Relaxed structures: Cr3Fe

Biaxial strain was applied to Cr3Fe in the (001) plane. Positive strain is tensile. Indices refer to the conventional cell of the ordered crystal (Cmcm). On the cubic axes of the simpler crystal in which Cr and Fe aren't told apart, (001) is of the type {110}. The atoms and the rest of the lattice relaxed, so that the only stress is the imposed one.

Cr3Fe (Cmcm), spin-polarized, relaxed in r2SCAN (VASP) (doubtful):
{"group": "Cmcm", "cell": {"a": 5.808, "b": 8.208, "c": 4.117}, "sites": [["Cr", "4c", 0, 0.1257, 0.25], ["Cr", "8g", 0.249, 0.1253, 0.75], ["Fe", "4c", 0, 0.3758, 0.75]]}

Cr3Fe (Cmcm), -0.8% biaxial strain in the (001) plane, spin-polarized, relaxed in r2SCAN (VASP):
{"group": "Cmcm", "cell": {"a": 5.58, "b": 7.962, "c": 4.025}, "sites": [["Cr", "4c", 0, 0.1273, 0.25], ["Cr", "8g", 0.2468, 0.1238, 0.75], ["Fe", "4c", 0, 0.3775, 0.75]]}

Cr3Fe (Cmcm), -0.8% biaxial strain in the (001) plane, spin-polarized, relaxed in PBEsol (VASP):
{"group": "Cmcm", "cell": {"a": 5.559, "b": 7.854, "c": 3.976}, "sites": [["Cr", "4c", 0, 0.1287, 0.25], ["Cr", "8g", 0.2463, 0.125, 0.75], ["Fe", "4c", 0, 0.3828, 0.75]]}

Cr3Fe (Cmcm), -1.6% biaxial strain in the (001) plane, spin-polarized, relaxed in r2SCAN (VASP):
{"group": "Cmcm", "cell": {"a": 5.535, "b": 7.898, "c": 4.051}, "sites": [["Cr", "4c", 0, 0.1271, 0.75], ["Cr", "8g", 0.2472, 0.124, 0.25], ["Fe", "4c", 0, 0.3774, 0.25]]}

Cr3Fe (Cmcm), -1.6% biaxial strain in the (001) plane, spin-polarized, relaxed in PBEsol (VASP):
{"group": "Cmcm", "cell": {"a": 5.514, "b": 7.79, "c": 4.005}, "sites": [["Cr", "4c", 0, 0.1284, 0.75], ["Cr", "8g", 0.2467, 0.1251, 0.25], ["Fe", "4c", 0, 0.3825, 0.25]]}

Cr3Fe (Cmcm), -2.4% biaxial strain in the (001) plane, spin-polarized, relaxed in r2SCAN (VASP):
{"group": "Cmcm", "cell": {"a": 5.49, "b": 7.834, "c": 4.077}, "sites": [["Cr", "4c", 0, 0.127, 0.25], ["Cr", "8g", 0.2477, 0.1242, 0.75], ["Fe", "4c", 0, 0.3774, 0.75]]}

Cr3Fe (Cmcm), -2.4% biaxial strain in the (001) plane, spin-polarized, relaxed in PBEsol (VASP):
{"group": "Cmcm", "cell": {"a": 5.469, "b": 7.727, "c": 4.034}, "sites": [["Cr", "4c", 0, 0.1281, 0.75], ["Cr", "8g", 0.2471, 0.1253, 0.25], ["Fe", "4c", 0, 0.3821, 0.25]]}

Cr3Fe (Cmcm), -2.4% biaxial strain in the (001) plane, other dimensions held, spin-polarized, relaxed in r2SCAN (VASP) (doubtful):
{"group": "Cmcm", "cell": {"a": 5.49, "b": 7.834, "c": 3.997}, "sites": [["Cr", "4c", 0, 0.1272, 0.25], ["Cr", "8g", 0.2482, 0.3769, 0.25], ["Fe", "4c", 0, 0.3743, 0.75]]}

Cr3Fe (Cmcm), -2.4% biaxial strain in the (001) plane, other dimensions held, spin-polarized, relaxed in PBEsol (VASP):
{"group": "Cmcm", "cell": {"a": 5.469, "b": 7.727, "c": 3.948}, "sites": [["Cr", "4c", 0, 0.1288, 0.75], ["Cr", "8g", 0.2461, 0.1253, 0.25], ["Fe", "4c", 0, 0.3832, 0.25]]}
